Relaxed structures: Fe5NiAl6

Films of Fe5NiAl6 with (010) faces were cut to different thicknesses. Each has the bulk's composition, and bare surfaces. Indices refer to the conventional cell of the ordered crystal (Cmmm). On the cubic axes of the simpler crystal in which Fe and Ni aren't told apart, (010) is of the type {110}. The in-plane lattice was held at the bulk's, and all atoms relaxed.

The (010) surface of Fe5NiAl6 (Cmmm), 6.0 Å film, spin-polarized, relaxed in PBEsol:
12
Lattice="5.6794 0 0 0 4.0248 0 0 0 17.0595" pbc="T T F"
Al 1.434 2.012 6.363
Al 4.245 2.012 6.363
Fe 2.84 0 6.506
Fe 0 0 6.649
Al 1.497 0 8.53
Al 4.183 0 8.53
Fe 0 2.012 8.53
Ni 2.84 2.012 8.53
Fe 0 0 10.41
Fe 2.84 0 10.554
Al 1.434 2.012 10.696
Al 4.245 2.012 10.696

The (010) surface of Fe5NiAl6 (Cmmm), 12.1 Å film, spin-polarized, relaxed in PBEsol:
24
Lattice="5.6794 0 0 0 4.0248 0 0 0 23.0938" pbc="T T F"
Al 1.471 2.012 6.289
Al 4.209 2.012 6.289
Fe 2.84 0 6.59
Fe 0 0 6.666
Fe 0 2.012 8.337
Ni 2.84 2.012 8.501
Al 1.454 0 8.613
Al 4.225 0 8.613
Fe 0 0 10.524
Al 1.387 2.012 10.536
Al 4.292 2.012 10.536
Fe 2.84 0 10.588
Fe 2.84 2.012 12.506
Al 1.387 0 12.557
Al 4.292 0 12.557
Fe 0 2.012 12.569
Al 1.454 2.012 14.481
Al 4.225 2.012 14.481
Ni 2.84 0 14.592
Fe 0 0 14.757
Fe 0 2.012 16.427
Fe 2.84 2.012 16.504
Al 1.471 0 16.805
Al 4.209 0 16.805

The (010) surface of Fe5NiAl6 (Cmmm), 18.1 Å film, spin-polarized, relaxed in PBEsol:
36
Lattice="5.6794 0 0 0 4.0248 0 0 0 29.128" pbc="T T F"
Al 1.468 2.012 6.293
Al 4.212 2.012 6.293
Fe 2.84 0 6.581
Fe 0 0 6.666
Fe 0 2.012 8.353
Ni 2.84 2.012 8.499
Al 1.456 0 8.607
Al 4.223 0 8.607
Fe 0 0 10.516
Al 1.405 2.012 10.543
Al 4.275 2.012 10.543
Fe 2.84 0 10.569
Al 1.404 0 12.534
Al 4.275 0 12.534
Fe 0 2.012 12.572
Fe 2.84 2.012 12.557
Fe 0 0 14.564
Ni 2.84 0 14.564
Al 1.408 2.012 14.564
Al 4.271 2.012 14.564
Al 1.404 0 16.594
Al 4.275 0 16.594
Fe 0 2.012 16.556
Fe 2.84 2.012 16.571
Fe 0 0 18.612
Fe 2.84 0 18.559
Al 1.405 2.012 18.585
Al 4.275 2.012 18.585
Al 1.456 0 20.521
Al 4.223 0 20.521
Ni 2.84 2.012 20.629
Fe 0 2.012 20.775
Fe 0 0 22.462
Fe 2.84 0 22.547
Al 1.468 2.012 22.835
Al 4.212 2.012 22.835
